Computed properties of TiZr3Ni4 (Pmmm)

This crystal was modelled from HfZr3Co4 (Pmmm) by replacing Hf by Ti, then replacing Co by Ni.

r2SCAN: meta-GGA DFT (VASP), gave the structure
PBEsol: plane-wave DFT (VASP), relaxed for itself
PET-OMat-S: machine-learned potential, relaxed for itself

Computing times, on virtual CPUs of a shared Intel Xeon server
Method | k-points | One run
r2SCAN (VASP) | 13×9×4 | 4.4 min on 6 CPUs
PBEsol (VASP) | 13×9×4 | 2.7 min on 2 CPUs
PET-OMat-S | n/a | under 1 s on 1 CPU
One run is the wall time to compute the 8-atom cell from scratch, at fixed geometry with those k-points, plus any analysis of its bands, orbitals and charges, which differs between methods.

A machine-learned potential finds that this structure, once disturbed, distorts and gains at least 85 meV per atom. The properties listed below are for a state with no moment on Ni. The density of states is a broadened average over interpolated bands, and can be 20% or more from the value at the Fermi level itself.

Property | r2SCAN | PBEsol | PET-OMat-S
Formation energy (eV/atom) | −0.333 | −0.359 | −0.354
Volume per atom (Å³) | 15.61 | 15.22 | 15.80
Bulk modulus (GPa) | n/a | n/a | 132
Density of states at E_F (states/eV per atom) | 1.01 | 1.11 | n/a

It has no band gap in r2SCAN, and the states at the Fermi level are mainly Ni d and Zr d.

At 0 K, PET-OMat-S finds it unstable, with imaginary vibration at the zone centre (down to 51i cm⁻¹).

The crystal is orthorhombic, Pmmm (No. 47), with a = 3.152 Å, b = 4.315 Å, c = 9.183 Å. Its sites are Ni 1f (1/2, 1/2, 0), 1h (1/2, 1/2, 1/2), 2s (1/2, 0, 0.210); Zr 1c (0, 0, 1/2), 2r (0, 1/2, 0.246); Ti 1a (0, 0, 0).